Trigonal Sr2La2CuW2O12 from first principles

Sr2La2CuW2O12 was built from Sr2La2CoW2O12 (R-3m) by replacing Co by Cu.

The geometry is from r2SCAN (VASP, 520 eV cutoff) under symmetry constraints. Values from the machine-learned potential PET-OMat-S follow a separate relaxation.

Computing times, on virtual CPUs of a shared Intel Xeon server
Method | k-points | One run
r2SCAN (VASP) | 7×7×7 | not given
PET-OMat-S | n/a | under 1 s on 1 CPU
PBEsol+DMFT (w2dynamics) | 8×8×8 | 17 min on 8 CPUs
One run is the wall time to compute the 19-atom cell from scratch, at fixed geometry with those k-points, plus any analysis of its bands, orbitals and charges, which differs between methods. DMFT's k-points and times are for primitive cells, which can have fewer atoms, and one run covers its bands and all the iterations of its loop.

A machine-learned potential finds that this structure, once disturbed, distorts and gains at least 56 meV per atom. r2SCAN often misses the gap of magnetic compounds like this one. The density of states is a broadened average over interpolated bands, and can be 20% or more from the value at the Fermi level itself. The spins were started parallel, and another order may lie lower.

Formation energy (eV/atom): r2SCAN gives −2.850
Spin moment per atom (μB): r2SCAN gives 0.05
Volume per atom (Å³): r2SCAN gives 12.68, PET-OMat-S gives 13.11
Density of states within 0.4 eV of E_F (states/eV per atom): r2SCAN gives 0.14

It has no band gap in r2SCAN, and the states at the Fermi level are mainly Cu d and O p. Dynamical mean-field theory (PBEsol+DMFT in w2dynamics; U = 9.4 eV and J = 0.98 eV on Cu d; a static U of 8 eV on O p; no 4f states) describes the paramagnet at 600 K. Such results depend on U and J, and a gap is typically 0.6 eV off. The paramagnet is an insulator, whose states are 46% Cu d just below the gap and 4% just above. It has a gap of about 2.8 eV and unscreened d moments of up to 0.9 μB.

At 0 K, PET-OMat-S finds it unstable, with imaginary vibration at the zone centre (down to 220i cm⁻¹).

The crystal is trigonal (R-3m). Its primitive cell in POSCAR format:
Sr2La2CuW2O12
1.0
2.792 4.8359 0
-2.792 4.8359 0
0 -3.2239 8.9237
O Cu Sr La W
12 1 2 2 2
Direct
0.7824 0.3152 0.88
0.2176 0.6848 0.12
0.7824 0.7824 0.88
0.2176 0.2176 0.12
0.3152 0.7824 0.88
0.6848 0.2176 0.12
0.3762 0.8832 0.6355
0.6238 0.1168 0.3645
0.3762 0.3762 0.6355
0.6238 0.6238 0.3645
0.8832 0.3762 0.6355
0.1168 0.6238 0.3645
0 0 0
0.1346 0.1346 0.4038
0.8654 0.8654 0.5962
0.2935 0.2935 0.8804
0.7065 0.7065 0.1196
0.4227 0.4227 0.268
0.5773 0.5773 0.732